Relaxed structures: Pd2AuAgSn4

One point defect at a time was put into Pd2AuAgSn4: Pd vacancy (next to 2 Ag and 6 Sn); Au-on-Sn antisite (next to 1 Ag, 2 Au and 3 Pd). The perfect cell has 32 atoms. Its lattice was held, and the atoms relaxed.

Pd2AuAgSn4 (P2/m), relaxed in r2SCAN:
{"group": "P2/m", "cell": {"a": 5.633, "b": 4.198, "c": 7.234, "beta": 90.04}, "sites": [["Ag", "1d", 0.5, 0, 0], ["Au", "1h", 0.5, 0.5, 0.5], ["Pd", "1a", 0, 0, 0], ["Pd", "1f", 0, 0.5, 0.5], ["Sn", "2m", 0.2297, 0, 0.6649], ["Sn", "2n", 0.2283, 0.5, 0.167]]}

Pd2AuAgSn4 (P2/m), relaxed in PBEsol:
{"group": "P2/m", "cell": {"a": 5.582, "b": 4.171, "c": 7.191, "beta": 90.01}, "sites": [["Ag", "1d", 0.5, 0, 0], ["Au", "1h", 0.5, 0.5, 0.5], ["Pd", "1a", 0, 0, 0], ["Pd", "1f", 0, 0.5, 0.5], ["Sn", "2m", 0.2311, 0, 0.6656], ["Sn", "2n", 0.2303, 0.5, 0.1664]]}

A neutral Pd vacancy (next to 2 Ag and 6 Sn) in Pd2AuAgSn4 (P2/m), 32-atom cell, relaxed in r2SCAN:
{"group": "C2/m", "cell": {"a": 11.266, "b": 16.794, "c": 9.165, "beta": 127.88}, "sites": [["Ag", "4e", 0.25, 0.25, 0], ["Ag", "4i", 0.2468, 0, 0.0004], ["Au", "4h", 0, 0.1272, 0.5], ["Au", "4h", 0, 0.3764, 0.5], ["Pd", "2b", 0, 0.5, 0], ["Pd", "4g", 0, 0.2472, 0], ["Pd", "8j", 0.2476, 0.1225, 0.4945], ["Sn", "4i", 0.2157, 0, 0.6658], ["Sn", "4i", 0.2248, 0.5, 0.6775], ["Sn", "8j", 0.0278, 0.3744, 0.8322], ["Sn", "8j", 0.03, 0.1195, 0.839], ["Sn", "8j", 0.2179, 0.2492, 0.6634]]}

A neutral Pd vacancy (next to 2 Ag and 6 Sn) in Pd2AuAgSn4 (P2/m), 32-atom cell, relaxed in PBEsol:
{"group": "C2/m", "cell": {"a": 11.164, "b": 16.684, "c": 9.103, "beta": 127.81}, "sites": [["Ag", "4e", 0.25, 0.25, 0], ["Ag", "4i", 0.2483, 0, 0.001], ["Au", "4h", 0, 0.127, 0.5], ["Au", "4h", 0, 0.3768, 0.5], ["Pd", "2b", 0, 0.5, 0], ["Pd", "4g", 0, 0.247, 0], ["Pd", "8j", 0.2473, 0.1227, 0.4942], ["Sn", "4i", 0.2155, 0, 0.6661], ["Sn", "4i", 0.2258, 0.5, 0.6794], ["Sn", "8j", 0.0288, 0.3742, 0.8325], ["Sn", "8j", 0.0317, 0.1191, 0.8404], ["Sn", "8j", 0.2173, 0.2494, 0.6642]]}

A neutral Au-on-Sn antisite (next to 1 Ag, 2 Au and 3 Pd) in Pd2AuAgSn4 (P2/m), 32-atom cell, relaxed in r2SCAN:
32
Lattice="-5.6302 0 -7.2316 5.636 0 -7.2359 5.6331 -8.397 -0.0021" pbc="T T T"
Pd 0.018 0 -14.431
Sn 1.335 -2.11 -13.248
Sn 4.329 -4.196 -12.051
Sn -1.283 0 -12.015
Au 2.818 -6.303 -10.853
Pd 5.642 -6.29 -10.843
Pd 0.009 -2.107 -10.841
Au 2.832 -2.111 -10.848
Sn 1.285 -4.214 -9.666
Sn 1.345 0 -9.676
Sn 4.357 -2.069 -8.46
Sn 4.33 -6.3 -8.431
Sn -1.303 -2.097 -8.428
Ag 2.815 -4.154 -7.251
Ag 8.449 -4.243 -7.254
Pd 0.037 0 -7.297
Pd 0.001 -4.218 -7.236
Pd 5.634 -4.179 -7.238
Ag -2.802 0 -7.208
Ag 2.832 0 -7.2
Sn 1.332 -6.287 -6.014
Sn 6.868 -6.317 -6.023
Sn 1.235 -2.08 -6.021
Sn 4.326 -4.201 -4.817
Au -1.304 0 -4.831
Au 2.829 -6.286 -3.615
Pd 5.642 -6.285 -3.621
Pd 0.009 -2.112 -3.619
Au 2.815 -2.094 -3.62
Sn 1.282 -4.183 -2.433
Sn 1.257 0 -2.428
Sn 4.354 -6.328 -1.226

A neutral Au-on-Sn antisite (next to 1 Ag, 2 Au and 3 Pd) in Pd2AuAgSn4 (P2/m), 32-atom cell, relaxed in PBEsol:
32
Lattice="-5.5813 0 -7.1906 5.5827 0 -7.1915 5.582 -8.342 -0.0004" pbc="T T T"
Pd 0.011 0 -14.356
Sn 1.322 -2.095 -13.177
Sn 4.285 -4.169 -11.983
Sn -1.276 0 -11.954
Au 2.791 -6.263 -10.797
Pd 5.589 -6.251 -10.771
Pd 0.007 -2.091 -10.771
Au 2.81 -2.078 -10.805
Sn 1.301 -4.171 -9.603
Sn 1.345 0 -9.615
Sn 4.268 -6.255 -8.375
Sn -1.314 -2.087 -8.375
Sn 4.292 -2.055 -8.405
Pd 0.025 0 -7.264
Pd -0.003 -4.191 -7.202
Pd 5.579 -4.152 -7.202
Ag 8.367 -4.221 -7.193
Ag 2.785 -4.121 -7.193
Ag -2.778 0 -7.155
Ag 2.799 0 -7.15
Sn 6.792 -6.283 -5.983
Sn 1.321 -6.247 -5.986
Sn 1.21 -2.059 -5.983
Sn 4.285 -4.173 -4.792
Au -1.273 0 -4.801
Au 2.809 -6.264 -3.614
Pd 5.593 -6.231 -3.582
Pd 0.011 -2.111 -3.581
Au 2.79 -2.079 -3.606
Sn 1.3 -4.171 -2.412
Sn 1.252 0 -2.413
Sn 4.291 -6.287 -1.213
